Relaxed structures: Ti4FeRh

Films of Ti4FeRh with (110) faces were cut to different thicknesses. Each has the bulk's composition, and bare surfaces. The in-plane lattice was held at the bulk's, and all atoms relaxed.

Ti4FeRh (P4/mmm), relaxed in r2SCAN+rVV10:
{"group": "P4/mmm", "cell": {"a": 3.008, "c": 9.627}, "sites": [["Fe", "1a", 0, 0, 0], ["Rh", "1d", 0.5, 0.5, 0.5], ["Ti", "2g", 0, 0, 0.3353], ["Ti", "2h", 0.5, 0.5, 0.1495]]}

The (110) surface of Ti4FeRh (P4/mmm), 4.2 Å film, relaxed in r2SCAN:
12
Lattice="9.6591 0 0 0 4.2646 0 0 0 15.1179" pbc="T T F"
Ti 1.4 0 6.592
Rh 4.83 0 6.567
Ti 8.259 0 6.592
Ti 3.309 2.132 6.559
Ti 6.35 2.132 6.559
Fe 0 2.132 6.699
Fe 0 0 8.419
Ti 1.4 2.132 8.526
Ti 8.259 2.132 8.526
Ti 3.309 0 8.559
Ti 6.35 0 8.559
Rh 4.83 2.132 8.55

The (110) surface of Ti4FeRh (P4/mmm), 4.2 Å film, relaxed in PBEsol:
12
Lattice="9.5404 0 0 0 4.2358 0 0 0 15.1179" pbc="T T F"
Ti 3.265 2.118 6.538
Ti 6.276 2.118 6.538
Ti 1.397 0 6.601
Rh 4.77 0 6.581
Ti 8.144 0 6.601
Fe 0 2.118 6.703
Fe 0 0 8.415
Ti 1.397 2.118 8.517
Rh 4.77 2.118 8.537
Ti 8.144 2.118 8.517
Ti 3.265 0 8.58
Ti 6.276 0 8.58

The (110) surface of Ti4FeRh (P4/mmm), 4.2 Å film, relaxed in r2SCAN+rVV10:
12
Lattice="9.6263 0 0 0 4.2537 0 0 0 15.1179" pbc="T T F"
Ti 1.398 0 6.588
Rh 4.813 0 6.571
Ti 8.229 0 6.588
Ti 3.297 2.127 6.55
Ti 6.329 2.127 6.55
Fe 0 2.127 6.699
Fe 0 0 8.419
Ti 1.398 2.127 8.53
Rh 4.813 2.127 8.547
Ti 8.229 2.127 8.53
Ti 3.297 0 8.568
Ti 6.329 0 8.568

The (110) surface of Ti4FeRh (P4/mmm), 6.4 Å film, relaxed in r2SCAN:
18
Lattice="9.6591 0 0 0 4.2646 0 0 0 17.2358" pbc="T T F"
Ti 1.347 0 6.539
Ti 8.312 0 6.539
Ti 3.351 2.132 6.478
Ti 6.308 2.132 6.478
Rh 4.83 0 6.594
Fe 0 2.132 6.716
Fe 0 0 8.618
Ti 3.219 0 8.618
Ti 6.44 0 8.618
Ti 1.499 2.132 8.618
Rh 4.83 2.132 8.618
Ti 8.16 2.132 8.618
Fe 0 2.132 10.519
Rh 4.83 0 10.642
Ti 1.347 0 10.697
Ti 8.312 0 10.697
Ti 3.351 2.132 10.758
Ti 6.308 2.132 10.758

The (110) surface of Ti4FeRh (P4/mmm), 6.4 Å film, relaxed in PBEsol:
18
Lattice="9.5404 0 0 0 4.2358 0 0 0 17.2358" pbc="T T F"
Ti 3.302 2.118 6.48
Ti 6.238 2.118 6.48
Ti 1.344 0 6.559
Rh 4.77 0 6.603
Ti 8.196 0 6.559
Fe 0 2.118 6.73
Fe 0 0 8.618
Ti 3.177 0 8.618
Ti 6.364 0 8.618
Ti 1.494 2.118 8.618
Rh 4.77 2.118 8.618
Ti 8.047 2.118 8.618
Fe 0 2.118 10.506
Rh 4.77 0 10.633
Ti 1.344 0 10.677
Ti 8.196 0 10.677
Ti 3.302 2.118 10.756
Ti 6.238 2.118 10.756

The (110) surface of Ti4FeRh (P4/mmm), 6.4 Å film, relaxed in r2SCAN+rVV10:
18
Lattice="9.6263 0 0 0 4.2537 0 0 0 17.2358" pbc="T T F"
Ti 1.347 0 6.538
Ti 8.279 0 6.538
Ti 3.336 2.127 6.477
Ti 6.29 2.127 6.477
Rh 4.813 0 6.595
Fe 0 2.127 6.716
Fe 0 0 8.618
Ti 3.208 0 8.618
Ti 6.419 0 8.618
Ti 1.495 2.127 8.618
Rh 4.813 2.127 8.618
Ti 8.131 2.127 8.618
Fe 0 2.127 10.519
Rh 4.813 0 10.64
Ti 1.347 0 10.697
Ti 8.279 0 10.697
Ti 3.336 2.127 10.759
Ti 6.29 2.127 10.759

The (110) surface of Ti4FeRh (P4/mmm), 8.5 Å film, relaxed in r2SCAN:
24
Lattice="9.6591 0 0 0 4.2646 0 0 0 19.3538" pbc="T T F"
Ti 3.342 2.132 6.478
Ti 6.317 2.132 6.478
Ti 1.362 0 6.568
Rh 4.83 0 6.572
Ti 8.297 0 6.568
Fe 0 2.132 6.714
Fe 0 0 8.597
Ti 3.231 0 8.584
Ti 6.428 0 8.584
Ti 1.476 2.132 8.609
Rh 4.83 2.132 8.612
Ti 8.183 2.132 8.609
Ti 1.476 0 10.744
Rh 4.83 0 10.742
Ti 8.183 0 10.744
Fe 0 2.132 10.756
Ti 3.231 2.132 10.77
Ti 6.428 2.132 10.77
Fe 0 0 12.64
Ti 1.362 2.132 12.786
Rh 4.83 2.132 12.781
Ti 8.297 2.132 12.786
Ti 3.342 0 12.876
Ti 6.317 0 12.876

The (110) surface of Ti4FeRh (P4/mmm), 8.5 Å film, relaxed in PBEsol:
24
Lattice="9.5404 0 0 0 4.2358 0 0 0 19.3538" pbc="T T F"
Ti 3.292 2.118 6.489
Ti 6.249 2.118 6.489
Ti 1.355 0 6.59
Rh 4.77 0 6.589
Ti 8.186 0 6.59
Fe 0 2.118 6.736
Fe 0 0 8.603
Ti 3.186 0 8.593
Ti 6.355 0 8.593
Ti 1.466 2.118 8.616
Rh 4.77 2.118 8.616
Ti 8.075 2.118 8.616
Ti 1.466 0 10.737
Rh 4.77 0 10.738
Ti 8.075 0 10.737
Fe 0 2.118 10.751
Ti 3.186 2.118 10.761
Ti 6.355 2.118 10.761
Fe 0 0 12.618
Ti 1.355 2.118 12.764
Rh 4.77 2.118 12.765
Ti 8.186 2.118 12.764
Ti 3.292 0 12.865
Ti 6.249 0 12.865

The (110) surface of Ti4FeRh (P4/mmm), 8.5 Å film, relaxed in r2SCAN+rVV10:
24
Lattice="9.6263 0 0 0 4.2537 0 0 0 19.3538" pbc="T T F"
Ti 3.328 2.127 6.477
Ti 6.298 2.127 6.477
Ti 1.36 0 6.568
Rh 4.813 0 6.578
Ti 8.267 0 6.568
Fe 0 2.127 6.717
Fe 0 0 8.601
Ti 3.22 0 8.587
Ti 6.407 0 8.587
Ti 1.472 2.127 8.612
Rh 4.813 2.127 8.614
Ti 8.155 2.127 8.612
Ti 1.472 0 10.741
Rh 4.813 0 10.74
Ti 8.155 0 10.741
Fe 0 2.127 10.753
Ti 3.22 2.127 10.767
Ti 6.407 2.127 10.767
Fe 0 0 12.637
Ti 1.36 2.127 12.786
Rh 4.813 2.127 12.776
Ti 8.267 2.127 12.786
Ti 3.328 0 12.876
Ti 6.298 0 12.876
